Crystal record: Rb2AuBr (Fm-3m)

This crystal was modelled from Cs2AuBr (Fm-3m) by replacing Cs by Rb.

PBEsol: plane-wave DFT (VASP), gave the structure
HSE06: hybrid DFT (Quantum ESPRESSO), at the PBEsol geometry
PET-MAD-S 1.6: machine-learned potential, relaxed for itself
r2SCAN: meta-GGA DFT (GPAW), relaxed for itself

Computing times, on virtual CPUs of a shared Intel Xeon server
Method | k-points | One run
PBEsol (VASP) | 6×6×6 | not given
r2SCAN (GPAW) | 6×6×6 | 57 s on 2 CPUs
HSE06 (Quantum ESPRESSO) | 3×3×3 | not given
HSEsol (VASP) | 3×3×3 | not given
PET-MAD-S 1.6 | n/a | under 1 s on 1 CPU
One run is the wall time to compute the 4-atom cell from scratch, at fixed geometry with those k-points, plus any analysis of its bands, orbitals and charges, which differs between methods. Semilocal runs correct the energies, forces and stresses of HSEsol (VASP) for a coarse k-mesh, and a single run's time leaves them out.

The HSE06 k-mesh misses a band edge, which was reached by a step of 0.33 eV along the PBEsol bands. The formation energy's elemental references include the Br2 molecule.

The crystal is cubic (Fm-3m). Its primitive cell in extended XYZ format, in Å:
4
Lattice="0 4.0713 4.0713 4.0713 0 4.0713 4.0713 4.0713 0" pbc="T T T"
Br 4.071 4.071 4.071
Rb 2.036 2.036 2.036
Rb 6.107 6.107 6.107
Au 0 0 0

Property | PBEsol | HSE06 | PET-MAD-S 1.6 | r2SCAN
Band gap (eV) | 3.04 | 3.76 | n/a | 3.51
Formation energy (eV/atom) | −0.948 | n/a | −1.159 | −1.174
Volume per atom (Å³) | 33.74 | n/a | 35.74 | 35.28
Mean static permittivity | 8.4 | n/a | n/a | n/a
Bulk modulus (GPa) | 16 | n/a | 24 | 16
Harmonic-mean electron mass (m_e) | 0.459 | n/a | n/a | 0.505
Harmonic-mean hole mass (m_e) | 0.91 | n/a | n/a | 1.03
Mean electronic permittivity | 3.89 | n/a | n/a | n/a
Shear modulus (GPa) | 10 | n/a | 19 | 10

In PBEsol the gap is indirect; the valence edge is mainly Au s and Br p; the conduction edge is mainly Au p and Rb d.

At 0 K, PBEsol finds no imaginary vibration at the zone centre.